Relaxed structures from a DFT study of C on O's site in Nb2O5 (C2/c)

They can include metastable forms and reference structures, such as a clean host or a free molecule. Learned potentials proposed many of the starting structures, and made any amorphous part.

A periodic cell (CNb20O49, charge +3, net moment 1 μB), relaxed in HSE06:
70
Lattice="6.3972 -7.3394 0.0298 -7.8231 -2.4465 5.3619 -4.9713 -7.3394 -5.4214" pbc="T T T"
Nb -0.747 -13.475 -4.099
Nb -3.645 -11.101 -4.101
O -5.346 -6.808 -4.131
Nb -3.587 -6.173 -4.062
O -1.683 -10.065 -3.46
O -1.741 -15.02 -3.391
O -4.211 -9.571 -2.855
O 2.133 -12.024 -2.754
O -0.719 -12.478 -2.621
O -7.155 -10.049 -2.64
O -0.734 -7.575 -2.599
O -3.166 -11.876 -2.054
O 3.17 -9.463 -2.073
O -3.231 -7.044 -2.048
Nb -1.416 -10.733 -1.754
O 0.351 -10.241 -1.473
Nb -7.805 -8.46 -1.48
Nb 2.203 -10.895 -1.382
Nb -4.247 -8.551 -1.396
O -6.02 -7.857 -1.444
Nb -4.164 -13.395 -1.349
O -5.974 -12.744 -1.331
Nb -1.479 -6.125 -1.329
O 0.311 -5.488 -1.304
Nb 2.074 -6.232 -1.243
O -2.35 -14.267 -0.685
O -8.81 -11.869 -0.721
O -2.391 -9.5 -0.692
O 3.937 -7.034 -0.662
O -2.636 -4.649 -0.657
O -4.911 -10.021 -0.168
O -4.872 -14.877 -0.083
O 1.421 -7.676 -0.096
O 1.447 -2.721 -0.108
O -0.677 -12.059 0.045
O -7.842 -14.406 0.075
O -7.802 -9.433 0.065
O -1.471 -7.122 0.137
C -5.9 -4.91 0.083
O -1.522 -2.252 0.058
O -3.749 -12.49 0.63
O -10.326 -10.091 0.63
O -3.986 -7.648 0.639
O 2.422 -5.253 0.695
O -4.036 -2.85 0.656
Nb -8.448 -10.865 1.193
O -6.7 -11.641 1.27
Nb -4.908 -11.011 1.307
O -0.429 -4.395 1.291
Nb -2.237 -3.729 1.325
O -0.361 -9.267 1.415
Nb -2.136 -8.594 1.362
Nb 1.418 -8.644 1.442
O -6.747 -6.903 1.399
Nb -8.601 -6.259 1.363
Nb -4.97 -6.4 1.668
O -3.152 -10.101 2.014
O -9.568 -7.669 2.05
O -3.223 -5.258 2.018
O -5.646 -9.541 2.558
O 0.766 -7.076 2.614
O -5.667 -4.652 2.599
O -8.529 -5.133 2.736
O -2.195 -7.567 2.815
O -4.732 -7.03 3.438
O -4.644 -2.102 3.364
Nb -2.814 -10.965 4.032
O -1.054 -10.327 4.095
Nb -2.769 -6.029 4.06
Nb -5.646 -3.644 4.062

A periodic cell (CNb20O49, charge +2), relaxed in HSE06:
70
Lattice="6.3972 -7.3394 0.0298 -7.8231 -2.4465 5.3619 -4.9713 -7.3394 -5.4214" pbc="T T T"
Nb -0.749 -13.493 -4.101
Nb -3.624 -11.091 -4.082
O -5.344 -6.819 -4.132
Nb -3.581 -6.188 -4.057
O -1.738 -15.024 -3.388
O -1.687 -10.093 -3.432
O -4.215 -9.578 -2.838
O 2.117 -12.056 -2.748
O -0.724 -12.491 -2.635
O -7.151 -10.056 -2.623
O -0.738 -7.578 -2.601
O -3.184 -11.893 -2.038
O 3.161 -9.435 -2.046
O -3.233 -7.055 -2.046
Nb -1.403 -10.781 -1.677
O 0.339 -10.204 -1.505
Nb 2.156 -10.961 -1.353
Nb -4.265 -8.559 -1.375
Nb -7.835 -8.489 -1.447
O -6.03 -7.878 -1.432
Nb -4.197 -13.394 -1.344
O -6.004 -12.762 -1.343
Nb 2.098 -6.152 -1.279
Nb -1.477 -6.125 -1.338
O 0.308 -5.474 -1.317
O -2.361 -14.274 -0.681
O -8.819 -11.873 -0.714
O -2.393 -9.517 -0.675
O 3.932 -7.021 -0.668
O -2.624 -4.658 -0.654
O -4.881 -14.885 -0.076
O -4.913 -10.03 -0.14
O 1.43 -7.631 -0.093
O 1.447 -2.714 -0.093
O -0.561 -12.026 -0.014
C -5.731 -4.854 0.049
O -7.85 -14.413 0.07
O -7.822 -9.462 0.077
O -1.458 -7.123 0.127
O -1.505 -2.251 0.071
O -3.759 -12.49 0.629
O -10.333 -10.104 0.642
O -3.963 -7.656 0.609
O 2.425 -5.246 0.699
O -4.004 -2.816 0.671
Nb -8.472 -10.928 1.225
O -6.707 -11.65 1.278
Nb -4.913 -11.024 1.344
Nb -8.582 -6.251 1.344
O -0.415 -4.386 1.304
Nb -2.226 -3.719 1.331
O -0.354 -9.255 1.407
Nb -2.129 -8.6 1.357
Nb 1.433 -8.612 1.413
O -6.745 -6.892 1.36
Nb -4.966 -6.351 1.559
O -3.151 -10.099 2.008
O -9.561 -7.664 2.038
O -3.215 -5.251 2.001
O -5.648 -9.512 2.55
O 0.762 -7.077 2.62
O -5.666 -4.648 2.61
O -8.529 -5.131 2.724
O -2.209 -7.571 2.806
O -4.751 -6.982 3.441
O -4.647 -2.097 3.376
Nb -2.863 -10.985 4.024
O -1.081 -10.34 4.074
Nb -2.818 -6.041 4.051
Nb -5.676 -3.635 4.054

A periodic cell (CNb20O49, charge +1, net moment 1 μB), relaxed in HSE06:
70
Lattice="6.3972 -7.3394 0.0298 -7.8231 -2.4465 5.3619 -4.9713 -7.3394 -5.4214" pbc="T T T"
Nb -0.754 -13.514 -4.109
Nb -3.595 -11.077 -4.059
O -5.335 -6.819 -4.121
Nb -3.573 -6.183 -4.039
O -1.74 -15.022 -3.381
O -1.676 -10.111 -3.409
O 2.127 -12.039 -2.75
O -4.195 -9.574 -2.808
O -0.711 -12.492 -2.664
O -7.138 -10.037 -2.619
O -0.728 -7.593 -2.592
O -3.174 -11.906 -2.021
O 3.144 -9.468 -2.039
O -3.234 -7.045 -2.046
Nb -1.41 -10.823 -1.621
O 0.348 -10.239 -1.457
O -6.021 -12.774 -1.355
Nb -7.856 -8.496 -1.428
O -6.046 -7.878 -1.426
Nb -1.451 -6.116 -1.35
Nb -4.225 -13.397 -1.326
Nb 2.163 -10.964 -1.334
Nb -4.279 -8.527 -1.348
Nb 2.137 -6.098 -1.338
O 0.317 -5.462 -1.318
O -2.38 -14.292 -0.658
O -8.827 -11.882 -0.706
O -2.391 -9.53 -0.681
O 3.938 -7.025 -0.689
O -2.618 -4.656 -0.644
O -4.89 -14.893 -0.075
O -4.925 -10.032 -0.142
O 1.446 -7.607 -0.091
O 1.452 -2.701 -0.075
O -0.682 -12.069 -0.046
C -5.843 -5.015 0.04
O -7.848 -14.423 0.059
O -7.829 -9.484 0.079
O -1.433 -7.114 0.114
O -1.495 -2.238 0.064
O -3.799 -12.488 0.624
O -3.908 -7.677 0.582
O -10.331 -10.107 0.654
O 2.434 -5.233 0.694
O -3.996 -2.807 0.667
Nb -8.479 -10.963 1.246
O -6.718 -11.669 1.28
Nb -4.915 -11.04 1.33
Nb -2.169 -8.577 1.34
Nb -8.529 -6.274 1.35
O -0.391 -4.37 1.319
Nb -2.188 -3.679 1.326
O -0.368 -9.232 1.377
Nb 1.413 -8.596 1.385
O -6.796 -6.877 1.439
Nb -4.914 -6.155 1.415
O -3.164 -10.102 2.009
O -9.563 -7.684 2.042
O -3.176 -5.21 2.002
O -5.661 -9.541 2.548
O 0.764 -7.079 2.633
O -5.664 -4.63 2.621
O -8.544 -5.103 2.726
O -2.185 -7.566 2.799
O -4.704 -7.013 3.393
O -4.648 -2.097 3.384
Nb -2.843 -10.986 3.994
Nb -2.853 -6.062 4.037
O -1.076 -10.318 4.082
Nb -5.673 -3.622 4.068

A periodic cell (CNb20O49), relaxed in HSE06:
70
Lattice="6.3972 -7.3394 0.0298 -7.8231 -2.4465 5.3619 -4.9713 -7.3394 -5.4214" pbc="T T T"
Nb -0.755 -13.519 -4.115
O -5.332 -6.821 -4.122
Nb -3.568 -11.059 -4.039
Nb -3.575 -6.173 -4.025
O -1.74 -15.017 -3.381
O -1.676 -10.12 -3.396
O 2.134 -12.037 -2.764
O -4.185 -9.572 -2.788
O -0.711 -12.487 -2.681
O -7.134 -10.041 -2.612
O -0.726 -7.594 -2.585
O -3.177 -11.914 -2.016
O 3.148 -9.478 -2.031
O -3.227 -7.036 -2.049
Nb -1.41 -10.886 -1.54
O 0.366 -10.235 -1.476
O -6.031 -12.783 -1.361
Nb -7.862 -8.514 -1.416
O -6.056 -7.909 -1.429
Nb -1.442 -6.115 -1.353
Nb -4.24 -13.403 -1.324
Nb 2.128 -10.999 -1.305
Nb -4.272 -8.513 -1.321
Nb 2.142 -6.078 -1.342
O 0.322 -5.443 -1.327
O -2.389 -14.294 -0.66
O -8.83 -11.886 -0.699
O -2.409 -9.537 -0.677
O 3.936 -7.031 -0.69
O -2.616 -4.668 -0.633
O -4.89 -14.896 -0.078
O -0.695 -12.031 -0.097
O -4.94 -10.035 -0.124
O 1.445 -7.59 -0.089
O 1.451 -2.69 -0.063
C -5.786 -5.026 0.003
O -7.845 -14.43 0.052
O -7.846 -9.496 0.086
O -1.406 -7.108 0.11
O -1.476 -2.247 0.059
O -3.808 -12.486 0.62
O -3.872 -7.694 0.563
O -10.335 -10.106 0.668
O 2.438 -5.228 0.695
O -3.966 -2.772 0.67
O -6.728 -11.675 1.281
Nb -8.507 -11.003 1.273
Nb -4.931 -11.049 1.347
Nb -2.186 -8.58 1.328
Nb -8.527 -6.271 1.329
Nb -4.93 -6.078 1.343
O -0.373 -4.358 1.338
Nb -2.17 -3.677 1.328
O -0.367 -9.229 1.364
Nb 1.411 -8.594 1.379
O -6.794 -6.859 1.418
O -3.17 -10.102 2.011
O -9.553 -7.676 2.035
O -3.165 -5.194 2.001
O -5.666 -9.539 2.552
O 0.756 -7.078 2.631
O -5.671 -4.626 2.638
O -8.537 -5.099 2.709
O -2.182 -7.566 2.789
O -4.687 -7.019 3.405
O -4.652 -2.094 3.383
Nb -2.868 -11.004 3.98
Nb -2.881 -6.068 4.027
O -1.092 -10.323 4.074
Nb -5.688 -3.615 4.072

A periodic cell (CNb20O49, charge -1, net moment 1 μB), relaxed in HSE06:
70
Lattice="6.3972 -7.3394 0.0298 -7.8231 -2.4465 5.3619 -4.9713 -7.3394 -5.4214" pbc="T T T"
Nb -0.726 -13.498 -4.065
O -5.328 -6.796 -4.071
Nb -3.529 -6.148 -4.065
Nb -3.559 -11.045 -4.05
O -1.736 -15.006 -3.39
O -1.738 -10.119 -3.402
O 2.173 -11.939 -2.913
O -4.221 -9.529 -2.818
O -0.748 -12.492 -2.589
O -7.167 -10.056 -2.644
O -0.743 -7.595 -2.598
O -3.247 -11.9 -2.03
O 3.225 -9.383 -2.022
O -3.238 -7.003 -2.042
Nb -4.24 -13.432 -1.356
O -6.031 -12.798 -1.354
Nb -1.466 -10.986 -1.376
Nb 2.091 -10.946 -1.423
O 0.319 -10.289 -1.393
Nb -7.848 -8.545 -1.408
O -6.055 -7.927 -1.4
Nb -1.442 -6.069 -1.378
Nb -4.24 -8.508 -1.347
Nb 2.155 -6.088 -1.308
O 0.355 -5.441 -1.345
O -2.45 -14.351 -0.708
O -8.825 -11.906 -0.716
O -2.441 -9.46 -0.718
O -2.455 -4.56 -0.728
O 3.96 -7.005 -0.643
O -4.929 -14.973 -0.175
C -4.909 -5.152 -0.206
O -4.934 -10.041 -0.145
O 1.454 -7.601 -0.115
O 1.457 -2.715 -0.106
O -7.837 -14.413 0.117
O -1.451 -11.971 0.106
O -7.858 -9.535 0.07
O -1.446 -7.071 0.097
O -1.435 -2.184 0.113
O -10.342 -10.131 0.641
O -3.938 -2.737 0.645
O -3.96 -12.559 0.655
O -3.902 -7.718 0.652
O 2.431 -5.229 0.727
O -6.74 -11.662 1.335
Nb -8.555 -11.055 1.301
Nb -4.937 -11.03 1.34
O -0.346 -9.238 1.328
Nb -2.15 -8.587 1.327
O -6.814 -6.826 1.32
Nb -8.548 -6.16 1.298
O -0.382 -4.33 1.337
Nb -2.209 -3.735 1.312
Nb 1.441 -8.6 1.364
Nb -4.969 -6.207 1.358
O -3.136 -10.106 1.971
O -9.566 -7.685 1.961
O -3.118 -5.249 2.043
O -5.634 -9.499 2.551
O 0.74 -7.072 2.577
O -5.653 -4.662 2.582
O -2.156 -7.607 2.816
O -8.55 -5.153 2.773
O -4.669 -2.117 3.35
O -4.638 -7.038 3.473
Nb -2.877 -10.994 4.03
O -1.055 -10.341 4.029
Nb -2.865 -6.091 4.047
Nb -5.678 -3.641 4.03

A periodic cell (CNb20O49, charge -2), relaxed in HSE06:
70
Lattice="6.3972 -7.3394 0.0298 -7.8231 -2.4465 5.3619 -4.9713 -7.3394 -5.4214" pbc="T T T"
Nb -0.719 -13.509 -4.076
O -5.326 -6.783 -4.063
Nb -3.522 -11.035 -4.029
Nb -3.539 -6.069 -4.022
O -1.717 -15.016 -3.397
O -1.733 -10.117 -3.389
O 2.239 -11.95 -2.874
O -4.211 -9.535 -2.804
O -0.759 -12.476 -2.61
O -7.156 -10.063 -2.618
O -0.714 -7.594 -2.591
O 3.239 -9.344 -2.071
O -3.251 -11.901 -2.032
O -3.209 -7.024 -2.028
Nb -4.239 -13.405 -1.354
O -6.035 -12.795 -1.387
Nb -1.385 -10.959 -1.369
O 0.324 -10.211 -1.375
Nb -7.851 -8.536 -1.403
O -6.052 -7.944 -1.41
Nb -1.428 -6.075 -1.376
Nb -4.234 -8.524 -1.319
Nb 2.163 -6.077 -1.319
O 0.367 -5.438 -1.331
Nb 2.031 -11.178 -1.18
O -2.43 -14.337 -0.708
O -8.825 -11.901 -0.727
O -2.417 -9.457 -0.721
O -2.398 -4.559 -0.692
O 3.963 -6.99 -0.641
C -5.162 -5.317 -0.36
O -4.921 -14.963 -0.176
O -4.906 -10.038 -0.109
O 1.47 -7.593 -0.099
O 1.467 -2.701 -0.091
O -7.823 -14.4 0.111
O -1.479 -11.958 0.118
O -7.85 -9.511 0.082
O -1.422 -7.068 0.1
O -1.463 -2.181 0.124
O -3.977 -12.577 0.649
O -10.332 -10.117 0.646
O -3.889 -7.714 0.648
O 2.446 -5.219 0.726
O -3.961 -2.78 0.657
O -6.767 -11.655 1.281
Nb -8.584 -11.026 1.293
O -0.343 -9.226 1.337
Nb -2.171 -8.584 1.326
Nb -8.501 -6.16 1.291
Nb -4.931 -6.106 1.291
Nb -2.143 -3.705 1.317
Nb -4.966 -11.081 1.37
Nb 1.43 -8.597 1.372
O -6.779 -6.819 1.359
O -0.348 -4.334 1.36
O -3.123 -10.097 1.973
O -9.519 -7.689 1.959
O -3.134 -5.222 1.979
O -5.645 -9.497 2.553
O 0.764 -7.074 2.583
O -5.636 -4.619 2.572
O -2.16 -7.588 2.805
O -8.532 -5.16 2.776
O -4.666 -2.101 3.363
O -4.632 -7.03 3.476
Nb -2.95 -11.027 3.99
O -1.081 -10.354 4.012
Nb -2.881 -6.084 4.045
Nb -5.717 -3.613 4.041

A periodic cell (CNb20O49, charge +2), relaxed in HSE06:
70
Lattice="6.3972 -7.3394 0.0298 -7.8231 -2.4465 5.3619 -4.9713 -7.3394 -5.4214" pbc="T T T"
Nb -0.756 -13.493 -4.104
Nb -3.623 -11.089 -4.077
O -5.343 -6.811 -4.123
Nb -3.585 -6.169 -4.044
O -1.737 -15.02 -3.388
O -1.668 -10.084 -3.425
O 2.139 -12.016 -2.755
O -4.197 -9.568 -2.829
O -0.707 -12.488 -2.64
O -7.148 -10.039 -2.637
O -0.723 -7.585 -2.589
O 3.157 -9.46 -2.072
O -3.162 -11.892 -2.032
O -3.231 -7.038 -2.045
Nb -1.412 -10.77 -1.705
Nb -7.836 -8.471 -1.462
O -6.003 -12.764 -1.352
Nb 2.227 -10.89 -1.371
O 0.363 -10.288 -1.411
Nb -4.262 -8.527 -1.374
O -6.037 -7.864 -1.436
Nb -4.201 -13.399 -1.337
Nb -1.451 -6.124 -1.34
Nb 2.129 -6.137 -1.318
O 0.323 -5.478 -1.304
O -2.371 -14.29 -0.665
O -8.815 -11.87 -0.704
O -2.382 -9.516 -0.694
O 3.943 -7.025 -0.683
O -2.623 -4.645 -0.658
O -4.919 -10.023 -0.172
O -4.885 -14.885 -0.081
O 1.451 -7.635 -0.097
O 1.449 -2.703 -0.078
O -0.765 -12.12 0.02
O -7.846 -14.413 0.064
O -7.805 -9.456 0.07
O -1.441 -7.114 0.127
C -5.99 -5.091 0.066
O -1.517 -2.238 0.053
O -3.786 -12.489 0.626
O -3.92 -7.667 0.607
O -4.029 -2.849 0.643
O -10.324 -10.09 0.651
O 2.434 -5.236 0.694
Nb -8.45 -10.895 1.211
O -6.706 -11.656 1.28
Nb -4.906 -11.02 1.298
Nb -2.163 -8.578 1.349
O -0.411 -4.381 1.302
Nb -2.214 -3.704 1.322
O -0.366 -9.245 1.382
Nb 1.407 -8.614 1.395
Nb -8.569 -6.274 1.373
O -6.807 -6.901 1.492
Nb -4.956 -6.253 1.51
O -3.158 -10.105 2.011
O -3.195 -5.232 2.005
O -9.573 -7.682 2.053
O -5.651 -9.548 2.546
O 0.769 -7.077 2.621
O -5.667 -4.65 2.642
O -8.549 -5.109 2.74
O -2.174 -7.571 2.811
O -4.697 -7.032 3.394
O -4.639 -2.098 3.368
Nb -2.799 -10.957 4.013
Nb -2.821 -6.051 4.042
O -1.053 -10.302 4.102
Nb -5.643 -3.624 4.076

A periodic cell (CNb20O49, charge +6), relaxed in DD-RSH-CAM:
70
Lattice="6.3972 -7.3394 0.0298 -7.8231 -2.4465 5.3619 -4.9713 -7.3394 -5.4214" pbc="T T T"
Nb -0.668 -13.626 -4.346
O 1.137 -13.974 -4.058
Nb -3.395 -11.044 -4.08
O -1.702 -14.944 -3.439
O -1.637 -10.171 -3.4
O -4.131 -9.495 -2.838
O -0.821 -7.55 -2.684
O -7.029 -9.932 -2.648
O -0.373 -12.838 -2.214
O -3.044 -11.917 -2.057
O 3.115 -9.478 -2.055
O -3.29 -6.937 -2.143
Nb -7.949 -8.578 -1.465
O 0.434 -10.425 -1.441
Nb -4.078 -8.566 -1.369
O -6.002 -7.418 -1.43
C -5.983 -6.104 -1.438
Nb -1.541 -6.083 -1.419
O 0.28 -5.449 -1.416
Nb -4.19 -13.333 -1.276
O -5.961 -12.702 -1.337
Nb -1.419 -10.941 -1.348
Nb 1.989 -6.137 -1.286
Nb 2.229 -10.684 -0.998
O -8.798 -11.884 -0.776
O -2.412 -14.324 -0.676
O -2.418 -9.399 -0.717
O -5.208 -5.499 -0.676
O -2.647 -4.58 -0.715
O 4.053 -7.037 -0.625
O -4.883 -14.89 -0.169
O -4.983 -9.893 -0.174
O 1.553 -2.753 -0.162
O 1.456 -7.598 -0.141
O -7.831 -9.496 0.017
O -1.518 -7.049 0.047
O -1.513 -2.274 0.02
O -7.839 -14.35 0.107
O -1.443 -11.909 0.125
O -10.29 -10.157 0.5
O -3.913 -12.466 0.612
O -3.926 -7.623 0.677
O 2.516 -5.241 0.662
O -4.04 -2.734 0.682
Nb -11.193 -8.71 1.153
Nb -8.532 -6.14 1.237
O -6.692 -11.601 1.299
Nb -8.471 -11.06 1.27
Nb -4.921 -10.921 1.298
O -6.71 -6.71 1.3
O -0.369 -9.139 1.356
Nb -2.159 -8.528 1.369
O -0.268 -4.288 1.391
Nb -2.02 -3.697 1.368
Nb 1.338 -8.385 1.487
Nb -4.9 -6.292 1.602
O -9.724 -7.573 1.945
O -3.144 -10.076 2.014
O -3.144 -5.172 1.972
O -5.607 -4.563 2.411
O -5.629 -9.508 2.583
O 0.754 -6.976 2.588
O -8.569 -5.165 2.735
O -2.176 -7.526 2.829
O -4.712 -6.995 3.31
O -4.629 -2.06 3.329
Nb -2.745 -11.064 3.943
Nb -5.613 -3.743 3.975
O -7.408 -3.072 4.038
Nb -2.74 -6.039 4.053

A periodic cell (CNb20O49, charge +5, net moment 1 μB), relaxed in DD-RSH-CAM:
70
Lattice="6.3972 -7.3394 0.0298 -7.8231 -2.4465 5.3619 -4.9713 -7.3394 -5.4214" pbc="T T T"
Nb -0.708 -13.511 -4.086
Nb -3.391 -11.042 -4.112
O -5.318 -6.768 -4.112
Nb -3.576 -6.034 -4.058
O -1.685 -10.132 -3.463
O -1.759 -15.039 -3.379
O 2.131 -11.92 -2.899
O -4.183 -9.553 -2.95
O -7.202 -10.095 -2.729
O -0.755 -12.506 -2.639
O -0.756 -7.613 -2.629
O 3.18 -9.41 -2.097
O -3.253 -7.018 -2.103
O -3.206 -11.892 -2.039
Nb 2.29 -10.88 -1.489
Nb -4.196 -8.595 -1.48
Nb -1.378 -11.004 -1.384
Nb -7.781 -8.536 -1.44
O -6.012 -7.973 -1.438
Nb -1.488 -6.163 -1.446
O -6.005 -12.778 -1.342
O 0.448 -10.51 -1.299
O 0.314 -5.559 -1.331
Nb -4.179 -13.27 -1.21
Nb 2.027 -6.318 -1.192
O -8.861 -11.917 -0.787
O -2.437 -14.365 -0.735
O -2.416 -9.471 -0.726
O 3.989 -7.071 -0.69
O -2.669 -4.628 -0.684
O -4.922 -14.931 -0.177
O -4.903 -10.074 -0.229
O 1.509 -2.77 -0.201
O 1.503 -7.788 -0.109
O -7.86 -14.435 0.047
O -7.878 -9.587 0.012
O -1.672 -2.296 0.035
O -1.435 -11.989 0.078
O -1.522 -7.095 0.06
O -3.911 -12.548 0.632
O -10.369 -10.105 0.592
O -4.003 -7.751 0.569
O 2.453 -5.298 0.643
O -4.383 -3.19 0.795
Nb -8.418 -11.063 1.272
Nb -4.908 -10.911 1.308
Nb -2.118 -8.619 1.267
O -6.654 -6.707 1.25
Nb -8.517 -6.147 1.28
O -0.274 -4.363 1.34
Nb -1.981 -3.77 1.269
O -6.68 -11.672 1.353
O -0.386 -9.204 1.428
C -4.898 -4.185 1.35
Nb -4.865 -6.561 1.636
Nb 1.301 -8.316 1.667
O -3.298 -5.246 1.927
O -3.137 -10.125 2.01
O -9.562 -7.635 1.958
O -5.643 -4.351 2.294
O -5.629 -9.486 2.526
O 0.649 -6.916 2.548
O -2.297 -7.527 2.701
O -8.556 -5.151 2.733
O -4.727 -2.093 3.322
O -4.769 -7.043 3.4
Nb -2.831 -10.97 3.996
Nb -2.79 -6.106 4.031
O -7.419 -3.096 4.062
Nb -5.612 -3.506 4.338

A periodic cell (CNb20O49, charge +4), relaxed in DD-RSH-CAM:
70
Lattice="6.3972 -7.3394 0.0298 -7.8231 -2.4465 5.3619 -4.9713 -7.3394 -5.4214" pbc="T T T"
Nb -0.71 -13.498 -4.092
Nb -3.405 -11.029 -4.116
O -5.316 -6.763 -4.109
Nb -3.567 -6.053 -4.05
O -1.696 -10.12 -3.461
O -1.752 -15.032 -3.39
O -4.189 -9.545 -2.935
O 2.144 -11.963 -2.827
O -7.204 -10.074 -2.716
O -0.757 -12.501 -2.639
O -0.756 -7.603 -2.638
O 3.162 -9.431 -2.094
O -3.234 -7.023 -2.099
O -3.212 -11.897 -2.04
Nb -4.194 -8.585 -1.464
Nb -1.391 -10.995 -1.389
Nb 2.276 -10.887 -1.435
Nb -7.78 -8.527 -1.444
O -6.006 -7.954 -1.433
Nb -1.479 -6.161 -1.423
Nb -4.181 -13.303 -1.254
O -5.998 -12.787 -1.338
O 0.431 -10.485 -1.33
O 0.329 -5.552 -1.34
Nb 2.07 -6.247 -1.237
O -8.857 -11.903 -0.774
O -2.437 -14.356 -0.736
O -2.426 -9.472 -0.734
O 3.985 -7.068 -0.695
O -2.645 -4.647 -0.653
O -4.922 -14.918 -0.152
O -4.906 -10.053 -0.209
O 1.505 -2.762 -0.198
O 1.518 -7.744 -0.108
O -7.879 -14.445 0.036
O -7.868 -9.565 0.014
O -1.708 -2.305 0.04
O -1.438 -11.977 0.076
O -1.493 -7.104 0.066
O -3.914 -12.548 0.624
O -10.365 -10.097 0.572
O -3.97 -7.695 0.563
O 2.454 -5.277 0.647
O -4.437 -3.232 0.773
O -6.677 -6.708 1.239
C -4.999 -4.297 1.243
O -6.695 -11.663 1.331
Nb -8.44 -11.05 1.261
Nb -4.912 -10.943 1.299
Nb -2.138 -8.625 1.296
Nb -8.537 -6.143 1.275
O -0.279 -4.355 1.35
Nb -2.014 -3.822 1.323
O -0.388 -9.206 1.404
Nb 1.315 -8.361 1.606
Nb -4.885 -6.458 1.566
O -3.153 -10.138 2.006
O -9.558 -7.631 1.96
O -3.125 -5.304 2.033
O -5.606 -4.332 2.332
O -5.628 -9.502 2.536
O 0.668 -6.961 2.546
O -8.568 -5.153 2.736
O -2.253 -7.601 2.754
O -4.713 -2.065 3.347
O -4.752 -6.995 3.369
Nb -2.85 -10.996 4.019
Nb -2.799 -6.092 4.015
O -7.429 -3.106 4.066
Nb -5.614 -3.502 4.279

A periodic cell (CNb20O49, charge +3, net moment 1 μB), relaxed in DD-RSH-CAM:
70
Lattice="6.3972 -7.3394 0.0298 -7.8231 -2.4465 5.3619 -4.9713 -7.3394 -5.4214" pbc="T T T"
O 1.052 -14.107 -4.101
Nb -0.753 -13.468 -4.11
Nb -3.643 -11.099 -4.09
Nb -3.582 -6.166 -4.056
O -1.739 -15.009 -3.384
O -1.673 -10.054 -3.444
O -4.194 -9.581 -2.834
O 2.152 -12.021 -2.746
O -7.178 -10.043 -2.667
O -0.728 -12.468 -2.648
O -0.749 -7.564 -2.62
O -3.161 -11.884 -2.054
O 3.171 -9.467 -2.084
O -3.237 -7.052 -2.053
Nb -1.414 -10.738 -1.756
O 0.355 -10.272 -1.479
Nb -7.811 -8.469 -1.488
Nb 2.211 -10.89 -1.389
Nb -4.242 -8.56 -1.389
O -6.022 -7.902 -1.448
Nb -4.151 -13.402 -1.337
O -5.971 -12.781 -1.327
Nb -1.491 -6.134 -1.342
O 0.305 -5.534 -1.297
Nb 2.076 -6.241 -1.234
O -2.348 -14.279 -0.677
O -8.805 -11.877 -0.714
O -2.382 -9.508 -0.695
O 3.941 -7.045 -0.655
O -2.636 -4.649 -0.658
O -4.885 -10.013 -0.151
O -4.857 -14.871 -0.065
O 1.44 -7.672 -0.077
O 1.468 -2.715 -0.079
O -7.859 -14.413 0.048
O -0.687 -12.072 0.034
O -7.82 -9.444 0.042
O -1.539 -2.259 0.037
O -1.499 -7.127 0.116
C -5.92 -4.917 0.087
O -3.747 -12.486 0.628
O -10.327 -10.079 0.626
O -3.998 -7.636 0.641
O -4.04 -2.842 0.644
O 2.418 -5.247 0.688
Nb -8.45 -10.861 1.187
O -6.693 -11.593 1.269
Nb -4.894 -10.999 1.315
O -0.43 -4.357 1.29
Nb -2.248 -3.724 1.312
O -0.361 -9.221 1.417
Nb -2.14 -8.582 1.355
O -6.756 -6.88 1.416
Nb -8.603 -6.257 1.365
Nb 1.424 -8.638 1.453
Nb -4.974 -6.397 1.678
O -3.146 -10.089 2.018
O -3.227 -5.248 2.02
O -9.566 -7.661 2.058
O -5.63 -9.55 2.579
O 0.788 -7.081 2.637
O -5.657 -4.662 2.626
O -8.543 -5.128 2.725
O -2.21 -7.555 2.794
O -4.741 -7.043 3.425
O -4.647 -2.114 3.353
Nb -2.814 -10.97 4.027
Nb -2.767 -6.033 4.051
Nb -5.639 -3.652 4.075
O -7.448 -3.025 4.072

A periodic cell (CNb20O49, charge +2), relaxed in DD-RSH-CAM:
70
Lattice="6.3972 -7.3394 0.0298 -7.8231 -2.4465 5.3619 -4.9713 -7.3394 -5.4214" pbc="T T T"
Nb -0.757 -13.486 -4.111
Nb -3.623 -11.088 -4.071
O -5.345 -6.782 -4.133
Nb -3.579 -6.185 -4.053
O -1.736 -15.012 -3.379
O -1.681 -10.081 -3.42
O -4.199 -9.589 -2.816
O -0.732 -12.477 -2.662
O 2.136 -12.056 -2.742
O -7.175 -10.051 -2.648
O -0.755 -7.57 -2.622
O 3.164 -9.436 -2.057
O -3.18 -11.902 -2.038
O -3.241 -7.064 -2.05
Nb -1.398 -10.782 -1.683
O 0.345 -10.226 -1.524
Nb -7.843 -8.498 -1.455
Nb 2.164 -10.96 -1.361
Nb -4.261 -8.569 -1.367
O -6.032 -7.925 -1.435
Nb -4.184 -13.4 -1.331
O -6.002 -12.8 -1.339
Nb 2.099 -6.162 -1.269
Nb -1.491 -6.134 -1.347
O 0.302 -5.52 -1.312
O -2.358 -14.285 -0.67
O -8.814 -11.883 -0.706
O -2.381 -9.526 -0.677
O 3.934 -7.033 -0.66
O -2.621 -4.66 -0.654
O -4.866 -14.882 -0.058
O -4.885 -10.024 -0.123
O 1.447 -7.624 -0.071
O 1.465 -2.709 -0.066
O -7.867 -14.422 0.044
O -0.545 -12.021 -0.033
C -5.731 -4.848 0.043
O -7.841 -9.471 0.056
O -1.486 -7.13 0.108
O -1.522 -2.256 0.052
O -3.759 -12.489 0.628
O -10.336 -10.094 0.638
O -3.978 -7.645 0.608
O 2.42 -5.239 0.694
O -4.008 -2.806 0.662
Nb -8.475 -10.923 1.219
O -6.7 -11.601 1.277
Nb -2.133 -8.592 1.349
Nb -8.591 -6.254 1.348
O -0.418 -4.348 1.305
Nb -2.238 -3.714 1.319
Nb -4.899 -11.012 1.354
O -0.354 -9.209 1.412
Nb 1.441 -8.606 1.424
O -6.755 -6.862 1.372
Nb -4.971 -6.35 1.571
O -3.145 -10.087 2.012
O -9.56 -7.661 2.048
O -3.22 -5.242 2.002
O -5.632 -9.517 2.569
O 0.784 -7.082 2.645
O -5.658 -4.658 2.636
O -8.545 -5.129 2.712
O -2.226 -7.559 2.783
O -4.759 -6.995 3.432
O -4.65 -2.109 3.368
Nb -2.866 -10.99 4.02
Nb -2.818 -6.046 4.043
O -1.079 -10.379 4.08
Nb -5.67 -3.646 4.066
